CaZn2TeO6 (R3)

The starting structure is a calculated one from the Alexandria database (agm004949654).

Method
PBEsol: plane-wave DFT (VASP), gave the structure
HSE06: hybrid DFT (VASP), relaxed for itself
SevenNet-0: machine-learned potential, relaxed for itself

Computing times, on virtual CPUs of a shared Intel Xeon server
Method | k-points | One run
PBEsol (VASP) | 5×5×5 | not given
r2SCAN (GPAW) | 5×5×5 | 5.3 min on 6 CPUs
TASK (GPAW) | 5×5×5 | 7.7 min on 2 CPUs
CAM-B3LYP (VASP) | 3×3×3 | not given
HSE06 (VASP) | 3×3×3 | not given
SevenNet-0 | n/a | under 1 s on 1 CPU
One run is the wall time to compute the 10-atom cell from scratch, at fixed geometry with those k-points, plus any analysis of its bands, orbitals and charges, which differs between methods. Semilocal runs correct the energies, forces and stresses of CAM-B3LYP (VASP) and HSE06 (VASP) for a coarse k-mesh, and a single run's time leaves them out.

Spin-orbit coupling is left out of the properties listed below, though the crystal holds Te. The HSE06 k-mesh is coarse, which can put its gap about 0.05 eV off.

Structure
The crystal is trigonal (R3). Its primitive cell in POSCAR format:
CaZn2TeO6
1.0
2.6672 1.5399 4.7971
-2.6672 1.5399 4.7971
0 -3.0798 4.7971
O Ca Zn Te
6 1 2 1
Direct
0.2387 0.5706 0.8649
0.5706 0.8649 0.2387
0.8649 0.2387 0.5706
0.4263 0.1093 0.6724
0.1093 0.6724 0.4263
0.6724 0.4263 0.1093
0.0003 0.0003 0.0003
0.7843 0.7843 0.7843
0.2757 0.2757 0.2757
0.4883 0.4883 0.4883

Properties
Property | Method and value
Band gap (eV) | PBEsol gives 1.91, HSE06 gives 3.95
Formation energy (eV/atom) | PBEsol gives −1.736, HSE06 gives −1.735, SevenNet-0 gives −1.679
Volume per atom (Å³) | PBEsol gives 11.82, HSE06 gives 11.87, SevenNet-0 gives 12.27
Mean static permittivity | PBEsol gives 15.7
Bulk modulus (GPa) | PBEsol gives 138, SevenNet-0 gives 125
Harmonic-mean electron mass (m_e) | PBEsol gives 0.306, HSE06 gives 0.331

In PBEsol the gap is nearly direct; the valence edge is mainly O p and Zn d; the conduction edge is mainly O s, O p and Zn s. CAM-B3LYP typically makes a semiconductor's gap 2.5 eV too wide. The hybrid CAM-B3LYP in the program VASP disagrees on the band gap, giving 7.13 eV. TASK in the program GPAW disagrees on the harmonic-mean electron mass, giving 0.422 m_e.

Stability
At 0 K, PBEsol finds no imaginary vibration at the zone centre.